Relaxed structures: Mg3Zn3S4Se2

The amount of Al in Mg3Zn3S4Se2 was varied, by putting it in place of one Zn atom (site 1 of 3) in cells of 36 and 24 atoms. In each cell the atoms and the lattice relaxed.

Mg3Zn3S4Se2 (Cm), relaxed in r2SCAN:
{"group": "Cm", "cell": {"a": 14.678, "b": 3.971, "c": 9.455, "beta": 105.04}, "sites": [["Mg", "2a", 0.0576, 0, 0.6056], ["Mg", "2a", 0.2783, 0.5, 0.5661], ["Mg", "2a", 0.4498, 0, 0.886], ["S", "2a", 0.098, 0.5, 0.0764], ["S", "2a", 0.1528, 0.5, 0.6921], ["S", "2a", 0.4337, 0.5, 0.7346], ["S", "2a", 0.4855, 0.5, 0.338], ["Se", "2a", 0.2624, 0, 0.3953], ["Se", "2a", 0.3155, 0, 0.0139], ["Zn", "2a", 0.1075, 0, 0.2162], ["Zn", "2a", 0.2157, 0.5, 0.9495], ["Zn", "2a", 0.3933, 0, 0.2763]]}

Al substituting for Zn (site 1 of 3) in Mg3Zn3S4Se2 (Cm), 11.1% Al, spin-polarized, relaxed in r2SCAN:
36
Lattice="-7.3021 -6.055 -0.0325 7.3021 -6.055 0.0325 -2.4811 0 9.0829" pbc="T T T"
Zn -3.273 -6.055 0.442
Zn 4.006 -8.067 0.48
Zn 4.006 -4.043 0.48
Mg 0.448 -6.055 1.036
Mg 0.458 -10.093 1.052
Mg 0.458 -2.017 1.052
S 0.327 -8.067 2.398
S -7 -6.055 2.373
S 0.327 -4.043 2.398
S -2.968 -10.089 2.79
S -2.984 -6.055 2.791
S -2.968 -2.021 2.79
Mg -1.817 -8.064 3.568
Mg 5.466 -6.055 3.613
Mg -1.817 -4.046 3.568
Mg -5.141 -6.055 3.932
Mg 2.177 -8.099 3.963
Mg 2.177 -4.011 3.963
Se -5.351 -8.066 5.463
Se 2.018 -6.055 5.525
Se -5.351 -4.044 5.463
S -1.424 -8.06 6.001
S -8.792 -6.055 6.03
S -1.424 -4.05 6.001
Zn -0.267 -10.045 6.585
Zn -0.29 -6.055 6.581
Zn -0.267 -2.065 6.585
Zn -3.519 -8.034 7.119
Zn -3.519 -4.075 7.119
Al 3.778 -6.055 7.197
S -3.713 -10.119 8.332
S -3.713 -1.991 8.332
S -3.72 -6.055 8.372
Se -7.034 -8.076 8.946
Se -7.034 -4.034 8.946
Se 0.266 -6.055 8.969

Al substituting for Zn (site 1 of 3) in Mg3Zn3S4Se2 (Cm), 11.1% Al, spin-polarized, relaxed in PBEsol:
36
Lattice="-7.2842 -6.0163 -0.0425 7.2842 -6.0163 0.0425 -2.4624 0 9.0621" pbc="T T T"
Zn -3.261 -6.016 0.432
Zn 3.996 -8.015 0.483
Zn 3.996 -4.018 0.483
Mg 0.445 -6.016 1.029
Mg 0.456 -10.03 1.051
Mg 0.456 -2.003 1.051
S 0.325 -8.016 2.399
S -6.983 -6.016 2.37
S 0.325 -4.017 2.399
S -2.957 -10.025 2.763
S -2.973 -6.016 2.763
S -2.957 -2.008 2.763
Mg -1.814 -8.012 3.572
Mg 5.449 -6.016 3.629
Mg -1.814 -4.02 3.572
Mg -5.119 -6.016 3.916
Mg 2.179 -8.051 3.952
Mg 2.179 -3.981 3.952
Se -5.326 -8.015 5.464
Se 2.009 -6.016 5.519
Se -5.326 -4.017 5.464
S -1.408 -8.013 6.002
S -8.744 -6.016 6.018
S -1.408 -4.02 6.002
Zn -0.257 -9.986 6.573
Zn -0.282 -6.016 6.563
Zn -0.257 -2.046 6.573
Zn -3.494 -7.985 7.089
Zn -3.494 -4.047 7.089
Al 3.774 -6.016 7.178
S -3.7 -10.046 8.315
S -3.703 -6.016 8.342
S -3.7 -1.986 8.315
Se -6.997 -8.023 8.912
Se 0.285 -6.016 8.94
Se -6.997 -4.01 8.912

Al substituting for Zn (site 1 of 3) in Mg3Zn3S4Se2 (Cm), 11.1% Al, spin-polarized, relaxed in r2SCAN+rVV10:
36
Lattice="-7.2744 -6.0365 -0.0312 7.2744 -6.0365 0.0312 -2.4732 0 9.0496" pbc="T T T"
Zn -3.261 -6.037 0.437
Zn 3.993 -8.043 0.475
Zn 3.993 -4.03 0.475
Mg 0.454 -10.061 1.048
Mg 0.447 -6.037 1.031
Mg 0.454 -2.012 1.048
S 0.323 -8.042 2.389
S -6.976 -6.037 2.364
S 0.323 -4.031 2.389
S -2.956 -10.058 2.778
S -2.973 -6.037 2.779
S -2.956 -2.015 2.778
Mg -1.813 -8.039 3.558
Mg 5.444 -6.037 3.602
Mg -1.813 -4.034 3.558
Mg 2.168 -8.075 3.949
Mg -5.122 -6.037 3.918
Mg 2.168 -3.998 3.949
Se -5.333 -8.041 5.447
Se -5.333 -4.032 5.447
Se 2.007 -6.037 5.505
S -1.418 -8.036 5.982
S -8.753 -6.037 6.012
S -1.418 -4.038 5.982
Zn -0.268 -10.017 6.56
Zn -0.289 -6.037 6.556
Zn -0.268 -2.056 6.56
Zn -3.505 -8.009 7.093
Zn -3.505 -4.064 7.093
Al 3.763 -6.037 7.172
S -3.701 -10.083 8.299
S -3.708 -6.037 8.338
S -3.701 -1.991 8.299
Se -7.008 -8.051 8.914
Se 0.266 -6.037 8.935
Se -7.008 -4.022 8.914

Al substituting for Zn (site 1 of 3) in Mg3Zn3S4Se2 (Cm), 16.7% Al, relaxed in r2SCAN:
24
Lattice="-7.272 -2.0429 -0.0275 -0.0019 -8.1644 0.0023 -2.4769 -4.0857 9.0378" pbc="T T T"
Zn -3.282 -6.135 0.438
Zn -3.283 -2.033 0.444
Mg -6.843 -8.171 1.036
Mg -6.808 -4.081 1.001
S -6.943 -10.223 2.349
S -6.964 -6.11 2.35
S -2.937 -6.125 2.778
S -2.956 -2.042 2.786
Mg -1.81 -8.172 3.549
Mg -1.832 -4.079 3.556
Mg -5.113 -10.189 3.935
Mg -5.1 -6.139 3.906
Se -5.332 -8.151 5.418
Se -5.284 -4.094 5.464
S -8.686 -10.209 5.946
S -8.752 -6.131 6.004
Zn -7.589 -12.216 6.538
Zn -7.553 -8.207 6.507
Zn -3.511 -8.163 7.104
Al -3.52 -4.09 7.149
S -3.706 -10.243 8.279
S -3.708 -6.094 8.283
Se -7.023 -12.251 8.923
Se -6.985 -8.171 8.9

Al substituting for Zn (site 1 of 3) in Mg3Zn3S4Se2 (Cm), 16.7% Al, relaxed in PBEsol:
24
Lattice="-7.2398 -2.0326 -0.0375 -0.002 -8.1229 0.001 -2.4538 -4.0635 9.0162" pbc="T T T"
Zn -3.261 -6.099 0.427
Zn -3.264 -2.028 0.434
Mg -6.813 -8.126 1.023
Mg -6.786 -4.063 0.991
S -6.914 -10.17 2.333
S -6.933 -6.081 2.342
S -2.914 -6.093 2.75
S -2.936 -2.033 2.758
Mg -1.805 -8.13 3.547
Mg -1.826 -4.057 3.562
Mg -5.085 -10.139 3.912
Mg -5.067 -6.107 3.883
Se -5.304 -8.11 5.408
Se -5.263 -4.074 5.45
S -8.637 -10.155 5.932
S -8.694 -6.095 5.993
Zn -7.542 -12.155 6.519
Zn -7.514 -8.158 6.491
Zn -3.486 -8.125 7.064
Al -3.503 -4.068 7.143
S -3.681 -10.163 8.252
S -3.684 -6.089 8.256
Se -6.965 -12.187 8.889
Se -6.939 -8.128 8.867

Al substituting for Zn (site 1 of 3) in Mg3Zn3S4Se2 (Cm), 16.7% Al, relaxed in r2SCAN+rVV10:
24
Lattice="-7.2413 -2.038 -0.0246 -0.0016 -8.146 0.0019 -2.4699 -4.0759 8.9975" pbc="T T T"
Zn -3.267 -6.12 0.433
Zn -3.269 -2.029 0.44
Mg -6.815 -8.151 1.035
Mg -6.78 -4.072 0.999
S -6.917 -10.2 2.338
S -6.937 -6.096 2.34
S -2.922 -6.11 2.766
S -2.943 -2.038 2.774
Mg -1.806 -8.154 3.535
Mg -1.826 -4.068 3.545
Mg -5.093 -10.166 3.919
Mg -5.077 -6.125 3.889
Se -5.312 -8.132 5.397
Se -5.269 -4.085 5.439
S -8.65 -10.185 5.926
S -8.711 -6.117 5.985
Zn -7.562 -12.189 6.51
Zn -7.526 -8.187 6.48
Zn -3.497 -8.147 7.073
Al -3.509 -4.081 7.118
S -3.694 -10.216 8.238
S -3.696 -6.083 8.243
Se -6.994 -12.222 8.886
Se -6.957 -8.151 8.863
